Computed properties of K2AuCl3 (P-3m1)

This crystal was derived from Ag2AuCl3 (P-3m1; itself made from AgCl by substitution) by replacing Ag by K.

How was it computed?
VASP relaxed the cell in PBEsol, with PBE PAW potentials (Cl, K_sv, Au), a 520 eV cutoff, Gaussian smearing of 0.1 eV. That geometry also served for PBE (GPAW). A copy was also relaxed with the machine-learned potential SevenNet-l3i5.

Computing times, on virtual CPUs of a shared server
Method | k-points | One run
PBEsol (VASP) | 10×10×4 | not given
PBE (GPAW) | 10×10×4 | 5 min on 2 CPUs
SevenNet-l3i5 | n/a | under 1 s on 1 CPU
One run is the wall time to compute the 6-atom cell from scratch, at fixed geometry with those k-points, plus any analysis of its bands, orbitals and charges, which differs between methods.

A machine-learned potential finds that this structure, once disturbed, distorts and gains at least 180 meV per atom.

Where are the atoms?
The crystal is trigonal (P-3m1). Its primitive cell in extended XYZ format, in Å:
6
Lattice="4.2849 0 0 -2.1425 3.7109 0 0 0 9.8478" pbc="T T T"
Cl 2.142 1.237 8.603
Cl 0 2.474 1.245
Cl 0 0 4.924
K 0 2.474 6.782
K 2.142 1.237 3.066
Au 0 0 0

K has 6 Cl at 3.07 to 3.09 Å; Au has 6 Cl at 2.77 Å.

What does the calculation predict?
Band gap (eV): PBEsol gives 1.30, PBE gives 1.43
Formation energy (eV/atom): PBEsol gives −1.226, SevenNet-l3i5 gives −1.269
Volume per atom (Å³): PBEsol gives 26.10, SevenNet-l3i5 gives 27.84
Harmonic-mean electron mass (m_e): PBEsol gives 0.543, PBE gives 0.563

In PBEsol the gap is nearly direct; the valence edge is mainly Au d and Cl p. Local-orbital PBE in the program SIESTA has no result, as it relaxes the parent to another structure.

What is known of its stability?
At 0 K, SevenNet-l3i5 finds it unstable, with imaginary vibration at the zone centre (down to 61i cm⁻¹).